Relaxed structures: InAl2P2Sb

A uniaxial stress strained InAl2P2Sb along [100]. Positive strain is tensile. Indices refer to the conventional cell of the ordered crystal (Cm). The atoms and the rest of the lattice relaxed, so that the only stress is the imposed one.

InAl2P2Sb (Cm), -1.2% uniaxial strain along [100], relaxed in r2SCAN (VASP):
{"group": "Cm", "cell": {"a": 13.431, "b": 4.136, "c": 5.858, "beta": 114.69}, "sites": [["Al", "2a", 0.0008, 0, 0.9655], ["Al", "2a", 0.1767, 0.5, 0.6961], ["In", "2a", 0.3203, 0, 0.338], ["P", "2a", 0.1622, 0, 0.8967], ["P", "2a", 0.3316, 0.5, 0.6059], ["Sb", "2a", 0.0085, 0.5, 0.2478]]}

InAl2P2Sb (Cm), -1.2% uniaxial strain along [100], relaxed in PBEsol (VASP):
{"group": "Cm", "cell": {"a": 13.401, "b": 4.13, "c": 5.839, "beta": 114.68}, "sites": [["Al", "2a", 0.0007, 0, 0.9654], ["Al", "2a", 0.1769, 0.5, 0.6969], ["In", "2a", 0.32, 0, 0.3379], ["P", "2a", 0.1627, 0, 0.8973], ["P", "2a", 0.3315, 0.5, 0.604], ["Sb", "2a", 0.0082, 0.5, 0.2485]]}

InAl2P2Sb (Cm), +1.2% uniaxial strain along [100], relaxed in r2SCAN (VASP):
{"group": "Cm", "cell": {"a": 13.745, "b": 4.125, "c": 5.837, "beta": 115.06}, "sites": [["Al", "2a", 0.0014, 0, 0.0385], ["Al", "2a", 0.1775, 0.5, 0.6597], ["In", "2a", 0.3213, 0, 0.3053], ["P", "2a", 0.1613, 0, 0.4257], ["P", "2a", 0.3311, 0.5, 0.0545], ["Sb", "2a", 0.0074, 0.5, 0.7663]]}

InAl2P2Sb (Cm), +1.2% uniaxial strain along [100], relaxed in PBEsol (VASP):
{"group": "Cm", "cell": {"a": 13.707, "b": 4.117, "c": 5.814, "beta": 114.99}, "sites": [["Al", "2a", 0.0014, 0, 0.0387], ["Al", "2a", 0.1777, 0.5, 0.6595], ["In", "2a", 0.321, 0, 0.3049], ["P", "2a", 0.1617, 0, 0.4259], ["P", "2a", 0.3311, 0.5, 0.056], ["Sb", "2a", 0.0071, 0.5, 0.765]]}

InAl2P2Sb (Cm), +2.4% uniaxial strain along [100], relaxed in r2SCAN (VASP):
{"group": "Cm", "cell": {"a": 13.8, "b": 4.12, "c": 5.826, "beta": 114.31}, "sites": [["Al", "2a", 0.0016, 0, 0.0397], ["Al", "2a", 0.1778, 0.5, 0.6608], ["In", "2a", 0.3217, 0, 0.3065], ["P", "2a", 0.161, 0, 0.4248], ["P", "2a", 0.331, 0.5, 0.0532], ["Sb", "2a", 0.007, 0.5, 0.7651]]}

InAl2P2Sb (Cm), +2.4% uniaxial strain along [100], relaxed in PBEsol (VASP):
{"group": "Cm", "cell": {"a": 13.761, "b": 4.112, "c": 5.802, "beta": 114.24}, "sites": [["Al", "2a", 0.0017, 0, 0.04], ["Al", "2a", 0.178, 0.5, 0.6607], ["In", "2a", 0.3214, 0, 0.3061], ["P", "2a", 0.1613, 0, 0.425], ["P", "2a", 0.331, 0.5, 0.0546], ["Sb", "2a", 0.0066, 0.5, 0.7636]]}

InAl2P2Sb (Cm), +2.4% uniaxial strain along [100], other dimensions held, relaxed in r2SCAN (VASP):
{"group": "Cm", "cell": {"a": 13.826, "b": 4.13, "c": 5.873, "beta": 114.63}, "sites": [["Al", "2a", 0.0016, 0, 0.0391], ["Al", "2a", 0.1776, 0.5, 0.6606], ["In", "2a", 0.3217, 0, 0.3061], ["P", "2a", 0.1611, 0, 0.4248], ["P", "2a", 0.331, 0.5, 0.0536], ["Sb", "2a", 0.0071, 0.5, 0.7657]]}

InAl2P2Sb (Cm), +2.4% uniaxial strain along [100], other dimensions held, relaxed in PBEsol (VASP):
{"group": "Cm", "cell": {"a": 13.789, "b": 4.123, "c": 5.852, "beta": 114.57}, "sites": [["Al", "2a", 0.0016, 0, 0.0394], ["Al", "2a", 0.1779, 0.5, 0.6605], ["In", "2a", 0.3214, 0, 0.3058], ["P", "2a", 0.1615, 0, 0.425], ["P", "2a", 0.331, 0.5, 0.055], ["Sb", "2a", 0.0067, 0.5, 0.7643]]}
